Relaxed structures: Sn3Si4C3

One point defect at a time was put into Sn3Si4C3: C-on-Si antisite (next to 4 Si); Si vacancy (next to 3 Si); Sn vacancy (site 1 of 3). The perfect cell has 30 atoms. Its lattice was held, and the atoms relaxed.

Sn3Si4C3 (Cm), relaxed in r2SCAN:
{"group": "Cm", "cell": {"a": 6.327, "b": 3.653, "c": 15.642, "beta": 97.75}, "sites": [["C", "2a", 0.0126, 0.5, 0.5376], ["C", "2a", 0.0463, 0.5, 0.6392], ["C", "2a", 0.2011, 0.5, 0.1031], ["Si", "2a", 0.2412, 0.5, 0.2232], ["Si", "2a", 0.2952, 0, 0.8862], ["Si", "2a", 0.3928, 0.5, 0.6789], ["Si", "2a", 0.4433, 0.5, 0.8302], ["Sn", "2a", 0.1028, 0, 0.308], ["Sn", "2a", 0.1632, 0, 0.4894], ["Sn", "2a", 0.3515, 0, 0.0542]]}

Sn3Si4C3 (Cm), relaxed in PBEsol:
{"group": "Cm", "cell": {"a": 6.236, "b": 3.6, "c": 15.768, "beta": 97.58}, "sites": [["C", "2a", 0.0131, 0.5, 0.5389], ["C", "2a", 0.0464, 0.5, 0.6391], ["C", "2a", 0.201, 0.5, 0.103], ["Si", "2a", 0.2404, 0.5, 0.222], ["Si", "2a", 0.2957, 0, 0.8867], ["Si", "2a", 0.3927, 0.5, 0.6783], ["Si", "2a", 0.443, 0.5, 0.8286], ["Sn", "2a", 0.1032, 0, 0.3103], ["Sn", "2a", 0.1635, 0, 0.49], ["Sn", "2a", 0.351, 0, 0.0532]]}

A neutral C-on-Si antisite (next to 4 Si) in Sn3Si4C3 (Cm), 30-atom cell, relaxed in r2SCAN:
30
Lattice="-5.4789 -3.1633 0 0 -6.3265 0 1.8263 1.0544 15.4996" pbc="T T T"
Sn -0.001 -4.258 0.74
Sn -3.687 -4.198 0.74
Sn -1.793 -1.035 0.742
C -1.845 -5.261 1.538
C -3.635 -2.098 1.538
C 0 -2.131 1.538
Si -1.843 -5.26 3.41
Si -3.638 -2.1 3.41
Si 0.002 -2.129 3.41
Sn -0.001 -0.001 4.746
Sn -3.651 -6.327 4.784
Sn -1.826 -3.161 4.784
Sn 0.001 0 7.642
Sn -3.653 -6.327 7.658
Sn -1.827 -3.163 7.658
C -3.654 -4.208 8.427
C 0.008 -4.224 8.427
C -1.831 -1.057 8.426
C -3.655 -4.268 10.006
C -0.045 -4.194 10.006
C -1.773 -1.024 10.003
Si -1.822 -5.273 10.578
Si 0.002 -2.104 10.578
Si -3.656 -2.111 10.782
C -3.655 -2.11 12.815
Si -1.827 -5.274 12.897
Si -0.002 -2.109 12.897
Si -3.654 -6.628 13.562
Si -2.088 -3.014 13.562
Si 0.259 0.15 13.566

A neutral C-on-Si antisite (next to 4 Si) in Sn3Si4C3 (Cm), 30-atom cell, relaxed in PBEsol:
30
Lattice="-5.4007 -3.1181 0 0 -6.2362 0 1.8002 1.0394 15.6306" pbc="T T T"
Sn 0 -4.194 0.724
Sn -3.632 -4.139 0.724
Sn -1.766 -1.019 0.725
C -1.817 -5.186 1.541
C -3.581 -2.068 1.537
C 0.001 -2.099 1.541
Si -1.813 -5.186 3.41
Si -3.582 -2.068 3.406
Si 0.003 -2.095 3.41
Sn 0.004 0.002 4.823
Sn -3.598 -6.236 4.857
Sn -1.799 -3.116 4.857
Sn -3.601 -6.233 7.73
Sn -1.798 -3.12 7.73
Sn -0.003 -0.002 7.717
C 0.011 -4.167 8.529
C -3.603 -4.143 8.529
C -1.811 -1.045 8.528
C -3.602 -4.188 10.097
C -0.027 -4.144 10.097
C -1.771 -1.022 10.095
Si -1.799 -5.198 10.677
Si 0 -2.077 10.677
Si -3.603 -2.08 10.867
C -3.604 -2.081 12.884
Si -1.803 -5.199 13
Si -0.004 -2.08 13
Si -3.604 -6.548 13.675
Si -2.072 -2.966 13.675
Si 0.265 0.153 13.676

A neutral Si vacancy (next to 3 Si) in Sn3Si4C3 (Cm), 30-atom cell, relaxed in r2SCAN:
29
Lattice="-5.4789 -3.1633 0 0 -6.3265 0 1.8263 1.0544 15.4996" pbc="T T T"
Sn -3.746 -4.271 0.553
Sn -0.041 -4.207 0.737
Sn -1.838 -1.095 0.737
C -3.705 -8.442 1.475
C -1.858 -5.314 1.475
C -0.051 -2.138 1.596
Si -3.762 -8.475 3.308
Si -1.916 -5.347 3.308
Si -0.061 -2.144 3.431
Sn -1.964 -3.243 4.644
Sn -3.703 -6.396 4.777
Sn -0.085 -6.336 4.777
Sn -1.9 -3.206 7.477
Sn -3.657 -6.369 7.699
Sn -0.039 -6.309 7.699
C -3.659 -4.221 8.447
C -0.077 -4.13 8.448
C -1.788 -1.165 8.448
C -0.434 -3.796 9.811
C -1.678 -1.641 9.811
C -3.722 -4.258 9.983
Si 0.013 -2.101 10.622
Si -1.901 -4.633 10.77
Si -3.136 -2.493 10.77
Si -0.339 -2.304 12.947
Si -1.512 -4.805 13.082
Si -3.091 -2.07 13.082
Si -3.552 -6.108 13.611
Si 0.239 -0.022 13.611

A neutral Si vacancy (next to 3 Si) in Sn3Si4C3 (Cm), 30-atom cell, relaxed in PBEsol:
29
Lattice="-5.4007 -3.1181 0 0 -6.2362 0 1.8002 1.0394 15.6306" pbc="T T T"
Sn -3.601 -4.158 0.522
Sn -0.002 -4.156 0.744
Sn -1.8 -1.042 0.744
C -3.604 -8.309 1.541
C -1.797 -5.202 1.541
C -0.002 -2.08 1.543
Si -1.817 -5.194 3.367
Si -3.606 -2.095 3.367
Si 0.02 -2.067 3.369
Sn -3.601 -6.251 4.833
Sn -0.013 -6.229 4.833
Sn -1.79 -3.112 4.813
Sn -3.601 -6.23 7.699
Sn -1.806 -3.121 7.673
Sn 0.005 -0.003 7.699
C -3.6 -4.157 8.505
C -0.001 -4.157 8.487
C -1.8 -1.04 8.487
C -0.042 -4.131 10.036
C -1.799 -1.089 10.036
C -3.558 -4.133 10.052
Si -1.798 -5.118 10.747
Si -3.531 -2.116 10.747
Si -0.068 -2.118 10.745
Si -1.787 -4.725 13.099
Si -3.185 -2.303 13.099
Si -0.426 -2.325 13.095
Si -3.605 -6.225 13.732
Si 0.007 -0.009 13.732
